Crystal record: SrEu2C18 (P4/mmm)

The starting structure is that of Ba2SrB18 (P4/mmm), with Ba replaced by Eu, and B replaced by C.

VASP relaxed the atoms and the lattice in PBE+U, with PBE PAW potentials (C, Sr_sv, Eu), a 520 eV cutoff, Gaussian smearing of 0.1 eV, U = 6 eV on Eu f and 6×6×2 k-points along the computed cell's own vectors. The spins are collinear and spin–orbit coupling is left out, so no moment has an orbital part. An atom's moment is the part within a sphere round it, so the atoms' moments needn't add up to the cell's. In a test, a search of spin orders like the one below ended with antiparallel spins for three in four known antiferromagnets, and with parallel ones for seven in eight ferromagnets.

Computing times, on virtual CPUs of a shared server
Method | k-points | Work | Runs | Total CPU time
PBE+U (VASP) | 6×6×2 | 1 cell of 21 atoms, relaxed | 7 | 6.5 h
A total includes any relaxation, mostly from another method's geometry, and further runs for band edges, spin states, other properties or references, whose cells and meshes can differ.

A machine-learned potential finds that the relaxed structure, once disturbed, distorts and gains about 936 meV per atom or more. The atoms moved far, or the cell changed much in shape, as it relaxed. So its bonds may not be those of the starting structure. The PBE+U formation energy is against the pure elements, each relaxed by the same method, and has no fitted corrections. In a test on known compounds, such values lay typically 0.05 eV per atom from measured enthalpies, and over 0.18 in one case of ten.

The crystal is tetragonal, P4/mmm (No. 123), with a = 4.520 Å, c = 13.242 Å. These and the sites are of the conventional cell, and the computed one has 21 atoms.

Element | Site | Position | Spin moment in PBE+U (μB)
C | 8t | 0.1382, 1/2, 0.2713 | 0.00
C | 4o | 0.1535, 1/2, 1/2 | −0.01
C | 2h | 1/2, 1/2, 0.2974 | 0.01
C | 2h | 1/2, 1/2, 0.4225 | 0.01
C | 2h | 1/2, 1/2, 0.0480 | 0.00
Sr | 1a | 0, 0, 0 | 0.00
Eu | 2g | 0, 0, 0.3781 | 6.68

Net spin moment of the 21-atom cell: PBE+U gives 13.97 μB
Formation energy: PBE+U gives 1.666 eV/atom
Volume: PBE+U gives 12.89 Å³ per atom

In PBE+U the state given has parallel spins, and no gap or one of under 0.1 eV. Its spins started with sizes of 7 μB on Eu. The crystal was first relaxed from a start with parallel spins, and one other pattern of signs was then tried at that geometry. The first state is the one given. The other had antiparallel spins that cancel, and lay 4 meV per atom of Eu above it. So small a difference leaves the true order open. The relaxation kept the symmetry of the atoms and their starting spins. Any distortions of under 0.02 Å were then averaged out.

As the formation energy is positive, the crystal is unstable against its elements in this method.